Computed properties of HgPtCl6 (C2/m)

The starting structure is a calculated one from the Alexandria database (agm003772977).

How was it computed?
Structure relaxed by HSE06+D3 in the program VASP. Relaxed separately: r2SCAN+D3(BJ) (our DFT code) and the machine-learned potential PET-OMat-S+D3(BJ).

Computing times, on virtual CPUs of a shared AMD EPYC server
Method | k-points | One run
HSE06+D3 (VASP) | 3×3×3 | not given
r2SCAN+D3(BJ) (our DFT code) | 5×5×4 | 50 s on 1 CPU
r2SCAN (VASP) | 5×5×4 | not given
SCAN+rVV10 (VASP) | 5×5×4 | not given
HISS (our DFT code) | 3×3×3 | 56 s on 1 CPU
PET-OMat-S+D3(BJ) | n/a | under 1 s on 1 CPU
One run is the wall time to compute the 8-atom cell from scratch, at fixed geometry with those k-points, plus any analysis of its bands, orbitals and charges, which differs between methods. Semilocal runs correct the energies, forces and stresses of HSE06+D3 (VASP) and HISS (our DFT code) for a coarse k-mesh, and a single run's time leaves them out.

Spin-orbit coupling is left out of the properties listed below, though the crystal holds Hg and Pt. HSE06+D3 (VASP): In tests on layered crystals, this functional mostly had a layer's own lattice within 1%, but put the layers 2 to 3% too far apart. The HSE06+D3 k-mesh is coarse, which can put its gap about 0.05 eV off.

Where are the atoms?
data_HgPtCl6
_symmetry_space_group_name_H-M 'C2/m'
_symmetry_Int_Tables_number 12
_cell_length_a 6.441
_cell_length_b 10.661
_cell_length_c 6.36
_cell_angle_alpha 90
_cell_angle_beta 109.9
_cell_angle_gamma 90
loop_
_atom_site_label
_atom_site_fract_x
_atom_site_fract_y
_atom_site_fract_z
Cl1 0.2762 0 0.7183
Cl2 0.2797 0.1522 0.272
Pt1 0 0.5 0.5
Hg1 0 0 0

What does the calculation predict?
Property | Method and value
Band gap (eV) | HSE06+D3 gives 2.57, r2SCAN+D3(BJ) gives 1.55
Formation energy (eV/atom) | r2SCAN+D3(BJ) gives −0.692, PET-OMat-S+D3(BJ) gives −0.737
Volume per atom (Å³) | HSE06+D3 gives 25.67, r2SCAN+D3(BJ) gives 24.58, PET-OMat-S+D3(BJ) gives 24.93
Bulk modulus (GPa) | PET-OMat-S+D3(BJ) gives 21
Harmonic-mean hole mass (m_e) | r2SCAN+D3(BJ) gives 1.79
Shear modulus (GPa) | PET-OMat-S+D3(BJ) gives 8

In HSE06+D3 the gap is nearly direct.

What is known of its stability?
At 0 K, rVV10 in our DFT code finds no imaginary vibration at the zone centre, though PET-OMat-S+D3(BJ) finds it unstable, with imaginary vibration in a supercell of 64 atoms (down to 32i cm⁻¹).